Computed properties of HfZrNi6 (P-6m2)

The starting structure is that of ZrNi3 (P6_3/mmc), with half of the Zr replaced by Hf in one ordered arrangement.

How was it computed?
Quantum ESPRESSO relaxed the cell in PBE, with GBRV 1.5 ultrasoft PBE pseudopotentials, cutoffs of 45 Ry for the orbitals and 360 Ry for the density, and Gaussian smearing of 0.1 eV. A copy was also relaxed with the machine-learned potential PET-OMat-S.

Computing times, on virtual CPUs of a shared server
Method | k-points | One run
PBE (Quantum ESPRESSO) | 8×8×9 | 2.5 min on 8 CPUs
rSCAN (VASP) | 8×8×9 | not given
PET-OMat-S | n/a | under 1 s on 1 CPU
One run is the wall time to compute the 8-atom cell from scratch, at fixed geometry with those k-points, plus any analysis of its bands, orbitals and charges, which differs between methods.

The properties listed below are for a state with no moment on Ni. The density of states is a broadened average over interpolated bands, and can be 20% or more from the value at the Fermi level itself. The k-mesh alone can make changes of about 3% in the density of states, so its trend here is hardly resolved.

Where are the atoms?
data_HfZrNi6
_symmetry_space_group_name_H-M 'P-6m2'
_symmetry_Int_Tables_number 187
_cell_length_a 5.298
_cell_length_b 5.298
_cell_length_c 4.302
_cell_angle_alpha 90
_cell_angle_beta 90
_cell_angle_gamma 120
loop_
_atom_site_label
_atom_site_fract_x
_atom_site_fract_y
_atom_site_fract_z
Ni1 0.1562 0.3125 0.5
Ni2 0.3137 0.1569 0
Zr1 0.3333 0.6667 0
Hf1 0.6667 0.3333 0.5

What does the calculation predict?
Property | PBE | PET-OMat-S
Formation energy (eV/atom) | −0.492 | −0.495
Volume per atom (Å³) | 13.07 | 12.95
Bulk modulus (GPa) | n/a | 178
Density of states at E_F (states/eV per atom) | 0.27 | n/a

It has no band gap in PBE, and the states at the Fermi level are mainly Ni d.

What is known of its stability?
At 0 K, PET-OMat-S finds no imaginary vibration in a supercell of 64 atoms.